Relaxed structures: InGaSeTe

Sheets with different numbers of (0001) layers were taken from layered InGaSeTe, stacked as in the bulk. Indices refer to the conventional cell of the ordered crystal (R3m). Each sheet stands free in vacuum, and its atoms and in-plane lattice relaxed.

InGaSeTe (R3m), relaxed in LDA (CP2K):
{"group": "R3m", "cell": {"a": 4.013, "c": 24.701}, "sites": [["Ga", "3a", 0, 0, 0.0039], ["In", "3a", 0, 0, 0.1085], ["Se", "3a", 0, 0, 0.8262], ["Te", "3a", 0, 0, 0.619]]}

A sheet of InGaSeTe (R3m), 1 layer, relaxed in LDA (CP2K):
4
Lattice="3.9974 0 0 -1.9987 3.4619 0 0 0 18.1892" pbc="T T F"
Se 0 0 6.536
In 1.999 1.154 7.796
Ga 1.999 1.154 10.376
Te 0 0 11.658

A sheet of InGaSeTe (R3m), 2 layers, relaxed in LDA (CP2K):
8
Lattice="4.0056 0 0 -2.0028 3.4689 0 0 0 26.4706" pbc="T T F"
Se 0 0 6.557
In 2.003 1.156 7.812
Ga 2.003 1.156 10.393
Te 0 0 11.674
Se 2.003 1.156 14.8
In 0 2.313 16.06
Ga 0 2.313 18.642
Te 2.003 1.156 19.921
